Relaxed structures: Cs2TaNbS6

In Cs2TaNbS6, every Nb atom was replaced by V or Bi. Each began in the structure of Cs2TaNbS6, and the atoms and the lattice relaxed within its symmetry.

Cs2TaBiS6 (Fm-3m), held on the lattice of Cs2TaNbS6, relaxed in PBE (GPAW):
{"group": "Fm-3m", "cell": {"a": 9.871}, "sites": [["Bi", "4a", 0, 0, 0], ["Cs", "8c", 0.25, 0.25, 0.25], ["S", "24e", 0, 0, 0.2615], ["Ta", "4b", 0, 0, 0.5]]}
